Crystal record: InAl5N5Sb (P3m1)

InAl5N5Sb was built from GaAl5N5As (P3m1; itself made from AlN by substitution) by replacing Ga by In, then replacing As by Sb.

We optimised the atoms and lattice with plane-wave PBEsol, keeping the symmetry. For comparison we relaxed it with the machine-learned potential MACE-MPA-0 and r2SCAN.

Computing times, on virtual CPUs of a shared Intel Xeon (Granite Rapids) server
Method | k-points | One run
PBEsol | 11×11×2 | 56 s on 1 CPU
r2SCAN | 11×11×2 | 38 s on 1 CPU
MACE-MPA-0 | n/a | under 1 s on 1 CPU
One run is the wall time to compute the 12-atom cell from scratch, at fixed geometry with those k-points, plus any analysis of its bands, orbitals and charges, which differs between methods.

A machine-learned potential finds that this structure, once disturbed, distorts and gains at least 14 meV per atom. The density of states is a broadened average over interpolated bands, and can be 20% or more from the value at the Fermi level itself.

data_InAl5N5Sb
_symmetry_space_group_name_H-M 'P3m1'
_symmetry_Int_Tables_number 156
_cell_length_a 3.168
_cell_length_b 3.168
_cell_length_c 18.461
_cell_angle_alpha 90
_cell_angle_beta 90
_cell_angle_gamma 120
loop_
_atom_site_label
_atom_site_fract_x
_atom_site_fract_y
_atom_site_fract_z
N1 0.6667 0.3333 0.224
N2 0.3333 0.6667 0.0907
N3 0.6667 0.3333 0.6877
N4 0.6667 0.3333 0.9562
N5 0.3333 0.6667 0.8218
Al1 0.6667 0.3333 0.123
Al2 0.6667 0.3333 0.5838
Al3 0.3333 0.6667 0.7197
Al4 0.6667 0.3333 0.8541
Al5 0.3333 0.6667 0.9886
In1 0.3333 0.6667 0.2771
Sb1 0.3333 0.6667 0.4335

Property | PBEsol | MACE-MPA-0 | r2SCAN
Formation energy (eV/atom) | −0.890 | −0.884 | −0.994
Volume per atom (Å³) | 13.37 | 13.67 | 13.86
Bulk modulus (GPa) | n/a | 107 | n/a
Density of states within 0.4 eV of E_F (states/eV per atom) | 0.13 | n/a | 0.11

It has no band gap in PBEsol.

At 0 K, PBEsol finds a vibration that is very soft or unstable.